Relaxed structures: In2AlAs3

In In2AlAs3, every In atom was replaced by Ga or Sb. Each began in the structure of In2AlAs3, and the atoms and the lattice relaxed within its symmetry.

In2AlAs3 (I-4m2), relaxed in PBEsol+D3 (GPAW):
{"group": "I-4m2", "cell": {"a": 4.175, "c": 17.705}, "sites": [["Al", "2d", 0, 0.5, 0.75], ["As", "2a", 0, 0, 0], ["As", "4e", 0, 0, 0.3247], ["In", "4f", 0, 0.5, 0.0873]]}

In2AlAs3 (I-4m2), relaxed in MS2 (VASP):
{"group": "I-4m2", "cell": {"a": 4.202, "c": 17.895}, "sites": [["Al", "2d", 0, 0.5, 0.75], ["As", "2a", 0, 0, 0], ["As", "4e", 0, 0, 0.3243], ["In", "4f", 0, 0.5, 0.0874]]}

Ga2AlAs3 (I-4m2), relaxed in PBEsol+D3 (GPAW):
{"group": "I-4m2", "cell": {"a": 4.003, "c": 16.953}, "sites": [["Al", "2d", 0, 0.5, 0.75], ["As", "2a", 0, 0, 0], ["As", "4e", 0, 0, 0.3329], ["Ga", "4f", 0, 0.5, 0.0834]]}

Sb2AlAs3 (I-4m2), unstable to distortion according to a learned potential, relaxed in r2SCAN (VASP):
{"group": "I-4m2", "cell": {"a": 4.026, "c": 21.026}, "sites": [["Al", "2d", 0, 0.5, 0.75], ["As", "2a", 0, 0, 0], ["As", "4e", 0, 0, 0.3165], ["Sb", "4f", 0, 0.5, 0.0945]]}

Sb2AlAs3 (I-4m2), unstable to distortion according to a learned potential, relaxed in PBEsol (VASP):
{"group": "I-4m2", "cell": {"a": 3.996, "c": 21.015}, "sites": [["Al", "2d", 0, 0.5, 0.75], ["As", "2a", 0, 0, 0], ["As", "4e", 0, 0, 0.3174], ["Sb", "4f", 0, 0.5, 0.0937]]}

Sb2AlAs3 (I-4m2), unstable to distortion according to a learned potential, relaxed in MS2 (VASP):
{"group": "I-4m2", "cell": {"a": 3.972, "c": 21.072}, "sites": [["Al", "2d", 0, 0.5, 0.75], ["As", "2a", 0, 0, 0], ["As", "4e", 0, 0, 0.3173], ["Sb", "4f", 0, 0.5, 0.0941]]}

Sb2AlAs3 (I-4m2), unstable to distortion according to a learned potential, relaxed in LDA (CP2K):
{"group": "I-4m2", "cell": {"a": 3.967, "c": 20.878}, "sites": [["Al", "2d", 0, 0.5, 0.75], ["As", "2a", 0, 0, 0], ["As", "4e", 0, 0, 0.317], ["Sb", "4f", 0, 0.5, 0.094]]}

Sb2AlAs3 (I-4m2), held on the lattice of In2AlAs3, relaxed in r2SCAN (VASP):
{"group": "I-4m2", "cell": {"a": 4.213, "c": 17.889}, "sites": [["Al", "2d", 0, 0.5, 0.75], ["As", "2a", 0, 0, 0], ["As", "4e", 0, 0, 0.3125], ["Sb", "4f", 0, 0.5, 0.0969]]}

Sb2AlAs3 (I-4m2), held on the lattice of In2AlAs3, relaxed in PBEsol (VASP):
{"group": "I-4m2", "cell": {"a": 4.209, "c": 17.823}, "sites": [["Al", "2d", 0, 0.5, 0.75], ["As", "2a", 0, 0, 0], ["As", "4e", 0, 0, 0.3131], ["Sb", "4f", 0, 0.5, 0.0962]]}

Sb2AlAs3 (I-4m2), held on the lattice of In2AlAs3, relaxed in LDA (CP2K):
{"group": "I-4m2", "cell": {"a": 4.177, "c": 17.682}, "sites": [["Al", "2d", 0, 0.5, 0.75], ["As", "2a", 0, 0, 0], ["As", "4e", 0, 0, 0.3126], ["Sb", "4f", 0, 0.5, 0.0965]]}
